Triclinic RbCaVI5Cl from first principles

This crystal was built from RbCaVCl6 (P312) by replacing 83.3% of the Cl by I in an ordered pattern.

Structure relaxed by r2SCAN in the program VASP. Also run on that structure: the hybrid HSE06 (VASP).

Computing times, on virtual CPUs of a shared Intel Xeon server
Method | k-points | One run
r2SCAN (VASP) | 6×6×5 | 28 min on 16 CPUs
HSE06 (VASP) | 3×3×3 | 17 min on 16 CPUs
One run is the wall time to compute the 9-atom cell from scratch, at fixed geometry with those k-points, plus any analysis of its bands, orbitals and charges, which differs between methods.

Spin-orbit coupling is left out of the properties listed below, though the crystal holds I. The formation energy's elemental references include the I2 molecule. The spins were started parallel, and another order may lie lower.

The crystal is triclinic (P1). Its primitive cell in JSON:
{"lattice_angstrom": [[7.4003, -0.2191, -0.1522], [-3.893, 6.7306, 0.3393], [-0.1682, 0.327, 7.7169]], "species": ["I", "I", "I", "I", "I", "Cl", "Ca", "V", "Rb"], "fractional": [[0.4068, 0.9919, 0.7408], [0.6279, 0.5669, 0.7366], [0.9658, 0.6525, 0.2827], [0.6752, 0.0588, 0.2958], [0.3491, 0.3272, 0.3125], [0.972, 0.3736, 0.6783], [0.3314, 0.6585, 0.4995], [0.6734, 0.3274, 0.509], [0.9985, 0.0432, 0.9448]]}

Method | Band gap (eV) | Formation energy (eV/atom) | Spin moment per atom (μB) | Volume per atom (Å³)
r2SCAN | 0.73 | −1.563 | 0.22 | 41.89
HSE06 | 2.06 | n/a | 0.22 | n/a

In r2SCAN the valence edge is mainly V d and I p; the conduction edge is mainly V d. Local-orbital PBEsol in the program GPAW disagrees on the band gap, giving 0.00 eV. PBEsol in the program VASP disagrees on the band gap, giving 0.00 eV. PBEsol+DMFT in the program w2dynamics has no result, as its self-consistent loop didn't settle.

At 0 K, the machine-learned potential PET-OMat-S finds no imaginary vibration in a supercell of 72 atoms. Its r2SCAN energy of mixing from RbCaVCl6 and RbCaVI6 in the P312 structure is −25 meV/atom.